Relaxed structures: K5PdO2I

One point defect at a time was put into K5PdO2I: O vacancy; I vacancy. The perfect cell has 36 atoms. Its lattice was held, and the atoms relaxed.

K5PdO2I (P4/mmm), relaxed in r2SCAN:
{"group": "P4/mmm", "cell": {"a": 5.301, "c": 9.236}, "sites": [["I", "1c", 0.5, 0.5, 0], ["K", "1a", 0, 0, 0], ["K", "4i", 0, 0.5, 0.2926], ["O", "2g", 0, 0, 0.2758], ["Pd", "1b", 0, 0, 0.5]]}

K5PdO2I (P4/mmm), relaxed in PBEsol:
{"group": "P4/mmm", "cell": {"a": 5.278, "c": 9.14}, "sites": [["I", "1c", 0.5, 0.5, 0], ["K", "1a", 0, 0, 0], ["K", "4i", 0, 0.5, 0.2929], ["O", "2g", 0, 0, 0.276], ["Pd", "1b", 0, 0, 0.5]]}

K5PdO2I (P4/mmm), relaxed in r2SCAN+D3(BJ):
{"group": "P4/mmm", "cell": {"a": 5.252, "c": 9.182}, "sites": [["I", "1c", 0.5, 0.5, 0], ["K", "1a", 0, 0, 0], ["K", "4i", 0, 0.5, 0.2921], ["O", "2g", 0, 0, 0.275], ["Pd", "1b", 0, 0, 0.5]]}

K5PdO2I (P4/mmm), relaxed in HSE06:
{"group": "P4/mmm", "cell": {"a": 5.329, "c": 9.261}, "sites": [["I", "1c", 0.5, 0.5, 0], ["K", "1a", 0, 0, 0], ["K", "4i", 0, 0.5, 0.2923], ["O", "2g", 0, 0, 0.277], ["Pd", "1b", 0, 0, 0.5]]}

A neutral O vacancy in K5PdO2I (P4/mmm), 36-atom cell, relaxed in r2SCAN:
{"group": "I4mm", "cell": {"a": 10.602, "c": 18.472}, "sites": [["I", "8c", 0.2483, 0.2483, 0.9996], ["K", "2a", 0, 0, 0.5019], ["K", "2a", 0, 0, 0.9932], ["K", "4b", 0, 0.5, 0.4991], ["K", "8d", 0, 0.2483, 0.3536], ["K", "8d", 0, 0.2495, 0.6461], ["K", "8d", 0, 0.2509, 0.8522], ["K", "8d", 0, 0.261, 0.1494], ["O", "2a", 0, 0, 0.3656], ["O", "2a", 0, 0, 0.6385], ["O", "2a", 0, 0, 0.8619], ["O", "4b", 0, 0.5, 0.1373], ["O", "4b", 0, 0.5, 0.362], ["Pd", "2a", 0, 0, 0.2495], ["Pd", "2a", 0, 0, 0.75], ["Pd", "4b", 0, 0.5, 0.2506]]}

A neutral O vacancy in K5PdO2I (P4/mmm), 36-atom cell, relaxed in PBEsol:
{"group": "I4mm", "cell": {"a": 10.556, "c": 18.28}, "sites": [["I", "8c", 0.2488, 0.2488, 0.9992], ["K", "2a", 0, 0, 0.5015], ["K", "2a", 0, 0, 0.9931], ["K", "4b", 0, 0.5, 0.4994], ["K", "8d", 0, 0.2494, 0.354], ["K", "8d", 0, 0.2495, 0.6461], ["K", "8d", 0, 0.2508, 0.852], ["K", "8d", 0, 0.2606, 0.1498], ["O", "2a", 0, 0, 0.3643], ["O", "2a", 0, 0, 0.6381], ["O", "2a", 0, 0, 0.8615], ["O", "4b", 0, 0.5, 0.1376], ["O", "4b", 0, 0.5, 0.362], ["Pd", "2a", 0, 0, 0.2503], ["Pd", "2a", 0, 0, 0.7496], ["Pd", "4b", 0, 0.5, 0.2506]]}

A neutral O vacancy in K5PdO2I (P4/mmm), 36-atom cell, relaxed in r2SCAN+D3(BJ):
{"group": "I4mm", "cell": {"a": 10.505, "c": 18.363}, "sites": [["I", "8c", 0.2483, 0.2483, 0.9998], ["K", "2a", 0, 0, 0.5018], ["K", "2a", 0, 0, 0.9946], ["K", "4b", 0, 0.5, 0.4991], ["K", "8d", 0, 0.2481, 0.3534], ["K", "8d", 0, 0.2496, 0.6461], ["K", "8d", 0, 0.2508, 0.8526], ["K", "8d", 0, 0.26, 0.1489], ["O", "2a", 0, 0, 0.3655], ["O", "2a", 0, 0, 0.6385], ["O", "2a", 0, 0, 0.863], ["O", "4b", 0, 0.5, 0.1368], ["O", "4b", 0, 0.5, 0.3623], ["Pd", "2a", 0, 0, 0.2481], ["Pd", "2a", 0, 0, 0.7504], ["Pd", "4b", 0, 0.5, 0.2504]]}

A neutral O vacancy in K5PdO2I (P4/mmm), 36-atom cell, relaxed in HSE06:
{"group": "I4mm", "cell": {"a": 10.659, "c": 18.522}, "sites": [["I", "8c", 0.2489, 0.2489, 0.9989], ["K", "2a", 0, 0, 0.502], ["K", "2a", 0, 0, 0.9921], ["K", "4b", 0, 0.5, 0.4991], ["K", "8d", 0, 0.2483, 0.3546], ["K", "8d", 0, 0.2493, 0.6457], ["K", "8d", 0, 0.2512, 0.8523], ["K", "8d", 0, 0.2618, 0.1493], ["O", "2a", 0, 0, 0.3658], ["O", "2a", 0, 0, 0.6387], ["O", "2a", 0, 0, 0.8608], ["O", "4b", 0, 0.5, 0.1381], ["O", "4b", 0, 0.5, 0.3615], ["Pd", "2a", 0, 0, 0.2506], ["Pd", "2a", 0, 0, 0.7497], ["Pd", "4b", 0, 0.5, 0.2507]]}

A neutral I vacancy in K5PdO2I (P4/mmm), 36-atom cell, spin-polarized, relaxed in r2SCAN:
{"group": "I4/mmm", "cell": {"a": 10.602, "c": 18.472}, "sites": [["I", "2a", 0, 0, 0], ["I", "4c", 0, 0.5, 0], ["K", "8h", 0.2499, 0.2499, 0.5], ["K", "16n", 0, 0.2499, 0.1461], ["K", "16n", 0, 0.2506, 0.3529], ["O", "16m", 0.2499, 0.2499, 0.1379], ["Pd", "8f", 0.25, 0.25, 0.25]]}

A neutral I vacancy in K5PdO2I (P4/mmm), 36-atom cell, spin-polarized, relaxed in PBEsol:
{"group": "I4/mmm", "cell": {"a": 10.556, "c": 18.28}, "sites": [["I", "2a", 0, 0, 0], ["I", "4c", 0, 0.5, 0], ["K", "8h", 0.2494, 0.2494, 0], ["K", "16n", 0, 0.2499, 0.1464], ["K", "16n", 0, 0.2506, 0.3528], ["O", "16m", 0.2499, 0.2499, 0.1381], ["Pd", "8f", 0.25, 0.25, 0.25]]}

A neutral I vacancy in K5PdO2I (P4/mmm), 36-atom cell, spin-polarized, relaxed in r2SCAN+D3(BJ):
{"group": "I4/mmm", "cell": {"a": 10.505, "c": 18.363}, "sites": [["I", "2a", 0, 0, 0], ["I", "4c", 0, 0.5, 0], ["K", "8h", 0.2492, 0.2492, 0.5], ["K", "16n", 0, 0.2498, 0.1458], ["K", "16n", 0, 0.2503, 0.3532], ["O", "16m", 0.25, 0.25, 0.1375], ["Pd", "8f", 0.25, 0.25, 0.25]]}
